Crystal record: ReGe2 (I4/mmm)

This crystal was derived from ReGe2 (C2/m) by relaxing it anew from the MoSi2 type structure.

Our DFT code relaxed the cell in PBEsol, with our DFT code's soft PAW datasets, plane waves to 420 eV, Gaussian smearing of 0.1 eV. A copy was also relaxed with the machine-learned potential PET-MAD-S 1.6 and optB86b-vdW (VASP).

Computing times, on virtual CPUs of a shared Intel Xeon (Granite Rapids) server
Method | k-points | One run
PBEsol (our DFT code) | 12×12×12 | 27 s on 1 CPU
optB86b-vdW (VASP) | 12×12×12 | not given
r2SCAN (our DFT code) | 12×12×12 | 81 s on 2 CPUs
PET-MAD-S 1.6 | n/a | under 1 s on 1 CPU
One run is the wall time to compute the 3-atom cell from scratch, at fixed geometry with those k-points, plus any analysis of its bands, orbitals and charges, which differs between methods.

A machine-learned potential finds that this structure, once disturbed, distorts and gains at least 10 meV per atom. The density of states is a broadened average over interpolated bands, and can be 20% or more from the value at the Fermi level itself. The Fermi velocity is from interpolated bands, which at times puts it 10 to 20% too low.

The crystal is tetragonal (I4/mmm). Its primitive cell in fractional coordinates:
a, b, c = 3.272, 3.272, 4.725 Å; α, β, γ = 110.26°, 110.26°, 90°
Re 0 0 0
Ge 0.6631 0.6631 0.3262
Ge 0.3369 0.3369 0.6738

Property | PBEsol | PET-MAD-S 1.6 | optB86b-vdW
Formation energy (eV/atom) | 0.132 | 0.286 | 0.196
Volume per atom (Å³) | 14.70 | 14.82 | 15.30
Bulk modulus (GPa) | 188 | 142 | n/a
Density of states at E_F (states/eV per atom) | 0.52 | n/a | 0.55
Shear modulus (GPa) | 96 | 48 | n/a
Debye temperature from elasticity (K) | 376 | 269 | n/a
Highest phonon at Γ (cm⁻¹) | 258 | 244 | 254
Mean Fermi velocity (10⁵ m/s) | 5.9 | n/a | 5.6

It has no band gap in PBEsol.

At 0 K, PBEsol finds no imaginary vibration at the zone centre, though PET-MAD-S 1.6 finds it unstable, with imaginary vibration in a supercell of 24 atoms (down to 93i cm⁻¹). In PBEsol another structure, of space group C2/m, lies 184 meV/atom lower.